Relaxed structures: Mg4ZnO5

Films of Mg4ZnO5 with (110) faces were cut to different thicknesses. Each has the bulk's composition, and bare surfaces. Indices refer to the conventional cell of the ordered crystal (I4/mmm). On the cubic axes of the simpler crystal in which Mg and Zn aren't told apart, (110) is of the type {100}. The in-plane lattice was held at the bulk's, and all atoms relaxed.

The (110) surface of Mg4ZnO5 (I4/mmm), 4.2 Å film, relaxed in PBEsol (VASP):
20
Lattice="4.2258 0 0 -2.1129 10.5525 0 0 0 15.1129" pbc="T T F"
O 0 0 6.421
Zn 2.113 0 6.54
Mg 0 2.093 6.526
O 2.113 2.114 6.484
O 0 4.218 6.476
Mg 2.113 4.224 6.536
Mg 0 6.328 6.536
O 2.113 6.334 6.476
O 0 8.438 6.484
Mg 2.113 8.46 6.526
Zn 0 0 8.573
O 0 2.114 8.629
Mg 2.113 2.093 8.586
Mg 0 4.224 8.577
O 2.113 4.218 8.637
O 0 6.334 8.637
Mg 2.113 6.328 8.577
O 2.113 8.438 8.629
Mg 0 8.46 8.586
O 2.113 0 8.692

The (110) surface of Mg4ZnO5 (I4/mmm), 6.3 Å film, relaxed in PBEsol (VASP):
30
Lattice="4.2258 0 0 -2.1129 10.5525 0 0 0 17.2258" pbc="T T F"
O 0 0 6.428
Zn 2.113 0 6.488
Mg 0 2.096 6.527
O 2.113 2.116 6.487
O 0 4.219 6.486
Mg 2.113 4.227 6.533
Mg 0 6.326 6.533
O 2.113 6.334 6.486
O 0 8.436 6.487
Mg 2.113 8.457 6.527
Zn 0 0 8.613
O 2.113 0 8.613
O 0 2.129 8.613
Mg 2.113 2.09 8.613
Mg 0 4.224 8.613
O 2.113 4.219 8.613
O 0 6.333 8.613
Mg 2.113 6.329 8.613
O 2.113 8.424 8.613
Mg 0 8.462 8.613
Zn 2.113 0 10.737
Mg 0 2.096 10.699
O 2.113 2.116 10.739
O 0 4.219 10.74
Mg 2.113 4.227 10.693
Mg 0 6.326 10.693
O 2.113 6.334 10.74
O 0 8.436 10.739
Mg 2.113 8.457 10.699
O 0 0 10.798

The (110) surface of Mg4ZnO5 (I4/mmm), 8.5 Å film, relaxed in PBEsol (VASP):
40
Lattice="4.2258 0 0 -2.1129 10.5525 0 0 0 19.3387" pbc="T T F"
O 0 0 6.417
Zn 2.113 0 6.487
Mg 0 2.101 6.527
O 2.113 2.116 6.487
O 0 4.22 6.486
Mg 2.113 4.228 6.537
Mg 0 6.325 6.537
O 2.113 6.333 6.486
O 0 8.437 6.487
Mg 2.113 8.451 6.527
Zn 0 0 8.574
O 2.113 0 8.62
O 0 2.131 8.616
Mg 2.113 2.092 8.613
Mg 0 4.225 8.613
O 2.113 4.22 8.62
O 0 6.332 8.62
Mg 2.113 6.328 8.613
O 2.113 8.421 8.616
Mg 0 8.461 8.613
O 0 0 10.719
Mg 0 2.092 10.726
O 2.113 2.131 10.723
O 0 4.22 10.719
Mg 2.113 4.225 10.726
Mg 0 6.328 10.726
O 2.113 6.332 10.719
O 0 8.421 10.723
Mg 2.113 8.461 10.726
Zn 2.113 0 10.765
Mg 2.113 2.101 12.812
Mg 0 4.228 12.802
Mg 2.113 6.325 12.802
Mg 0 8.451 12.812
Zn 0 0 12.851
O 2.113 0 12.922
O 0 2.116 12.852
O 2.113 4.22 12.853
O 0 6.333 12.853
O 2.113 8.437 12.852
